Relaxed structures: MoMn2Al

In MoMn2Al, every Mn atom was replaced by Ti, Cr or Fe. Each began in the structure of MoMn2Al, and the atoms and the lattice relaxed within its symmetry.

MoMn2Al (Fm-3m), spin-polarized, relaxed in AM05 (VASP):
{"group": "Fm-3m", "cell": {"a": 5.819}, "sites": [["Al", "4b", 0, 0, 0.5], ["Mn", "8c", 0.25, 0.25, 0.25], ["Mo", "4a", 0, 0, 0]]}

MoMn2Al (Fm-3m), spin-polarized, relaxed in MS2 (VASP) (doubtful):
{"group": "Fm-3m", "cell": {"a": 6.067}, "sites": [["Al", "4b", 0, 0, 0.5], ["Mn", "8c", 0.25, 0.25, 0.25], ["Mo", "4a", 0, 0, 0]]}

MoTi2Al (Fm-3m), relaxed in MS2 (VASP):
{"group": "Fm-3m", "cell": {"a": 6.325}, "sites": [["Al", "4b", 0, 0, 0.5], ["Mo", "4a", 0, 0, 0], ["Ti", "8c", 0.25, 0.25, 0.25]]}

MoCr2Al (Fm-3m), spin-polarized, relaxed in PBEsol (our DFT code):
{"group": "Fm-3m", "cell": {"a": 5.963}, "sites": [["Al", "4b", 0, 0, 0.5], ["Cr", "8c", 0.25, 0.25, 0.25], ["Mo", "4a", 0, 0, 0]]}

MoCr2Al (Fm-3m), spin-polarized, relaxed in AM05 (VASP):
{"group": "Fm-3m", "cell": {"a": 5.956}, "sites": [["Al", "4b", 0, 0, 0.5], ["Cr", "8c", 0.25, 0.25, 0.25], ["Mo", "4a", 0, 0, 0]]}

MoCr2Al (Fm-3m), spin-polarized, relaxed in MS2 (VASP) (doubtful):
{"group": "Fm-3m", "cell": {"a": 6.001}, "sites": [["Al", "4b", 0, 0, 0.5], ["Cr", "8c", 0.25, 0.25, 0.25], ["Mo", "4a", 0, 0, 0]]}

MoFe2Al (Fm-3m), spin-polarized, not the ground state, relaxed in r2SCAN (our DFT code) (doubtful):
{"group": "Fm-3m", "cell": {"a": 5.924}, "sites": [["Al", "4b", 0, 0, 0.5], ["Fe", "8c", 0.25, 0.25, 0.25], ["Mo", "4a", 0, 0, 0]]}

MoFe2Al (Fm-3m), spin-polarized, not the ground state, relaxed in MS2 (VASP):
{"group": "Fm-3m", "cell": {"a": 5.804}, "sites": [["Al", "4b", 0, 0, 0.5], ["Fe", "8c", 0.25, 0.25, 0.25], ["Mo", "4a", 0, 0, 0]]}

MoTi2Al (Fm-3m), held on the lattice of MoMn2Al, relaxed in r2SCAN (our DFT code):
{"group": "Fm-3m", "cell": {"a": 6.141}, "sites": [["Al", "4b", 0, 0, 0.5], ["Mo", "4a", 0, 0, 0], ["Ti", "8c", 0.25, 0.25, 0.25]]}

MoTi2Al (Fm-3m), held on the lattice of MoMn2Al, relaxed in PBEsol (our DFT code):
{"group": "Fm-3m", "cell": {"a": 5.824}, "sites": [["Al", "4b", 0, 0, 0.5], ["Mo", "4a", 0, 0, 0], ["Ti", "8c", 0.25, 0.25, 0.25]]}

MoTi2Al (Fm-3m), held on the lattice of MoMn2Al, relaxed in MS2 (VASP):
{"group": "Fm-3m", "cell": {"a": 6.067}, "sites": [["Al", "4b", 0, 0, 0.5], ["Mo", "4a", 0, 0, 0], ["Ti", "8c", 0.25, 0.25, 0.25]]}
